Crystal record: Pb2CdI6 (P-31m)

The starting structure is a calculated one, made by putting other elements into a structure from the Materials Project or the Crystallography Open Database and relaxing it with the learned potential PET-OMat.

The geometry is from HSE06+D3 (VASP, 450 eV cutoff) under symmetry constraints. Single-point runs followed with G0W0@r2SCAN (VASP). Values from r2SCAN+D3(BJ) (our DFT code) follow a separate relaxation.

Computing times, on virtual CPUs of a shared AMD EPYC server
Method | k-points | One run
HSE06+D3 (VASP) | 2×2×2 | not given
r2SCAN+D3(BJ) (our DFT code) | 4×4×4 | 52 s on 1 CPU
r2SCAN+rVV10 (VASP) | 4×4×4 | not given
SCAN+rVV10 (VASP) | 4×4×4 | not given
DSH (VASP) | 2×2×2 | not given
G0W0@r2SCAN (VASP) | 2×2×2 | not given
evGW0@r2SCAN (VASP) | 2×2×2 | not given
One run is the wall time to compute the 9-atom cell from scratch, at fixed geometry with those k-points, plus any analysis of its bands, orbitals and charges, which differs between methods. One run of DSH (VASP) leaves out the run for its permittivity. Semilocal runs correct the energies, forces and stresses of HSE06+D3 (VASP) for a coarse k-mesh, and a single run's time leaves them out.

The G0W0@r2SCAN gap is rough, as its basis and k-mesh aren't fully converged. Spin-orbit coupling is left out of the properties listed below, though the crystal holds I and Pb. The formation energy's elemental references include the I2 molecule. HSE06+D3 (VASP): In tests on layered crystals, this functional mostly had a layer's own lattice within 1%, but put the layers 2 to 3% too far apart. The HSE06+D3 k-mesh is coarse, which can put its gap about 0.05 eV off.

data_Pb2CdI6
_symmetry_space_group_name_H-M 'P-31m'
_symmetry_Int_Tables_number 162
_cell_length_a 7.827
_cell_length_b 7.827
_cell_length_c 7.145
_cell_angle_alpha 90
_cell_angle_beta 90
_cell_angle_gamma 120
loop_
_atom_site_label
_atom_site_fract_x
_atom_site_fract_y
_atom_site_fract_z
Cd1 0 0 0
I1 0 0.3123 0.2495
Pb1 0.3333 0.6667 0

Band gap (eV): HSE06+D3 gives 3.17, G0W0@r2SCAN gives 3.78, r2SCAN+D3(BJ) gives 2.61
Formation energy (eV/atom): r2SCAN+D3(BJ) gives −0.975
Volume per atom (Å³): HSE06+D3 gives 42.12, r2SCAN+D3(BJ) gives 41.09
Harmonic-mean hole mass (m_e): r2SCAN+D3(BJ) gives 0.71

In HSE06+D3 the gap is indirect; the valence edge is mainly I p. The self-consistent evGW0@r2SCAN in the program VASP gives a band gap of 3.85 eV. The machine-learned potential PET-OMAD-S+D3(BJ) disagrees on the volume per atom, giving 36.25 Å³.

At 0 K, HSE06+D3 finds no imaginary vibration at the zone centre.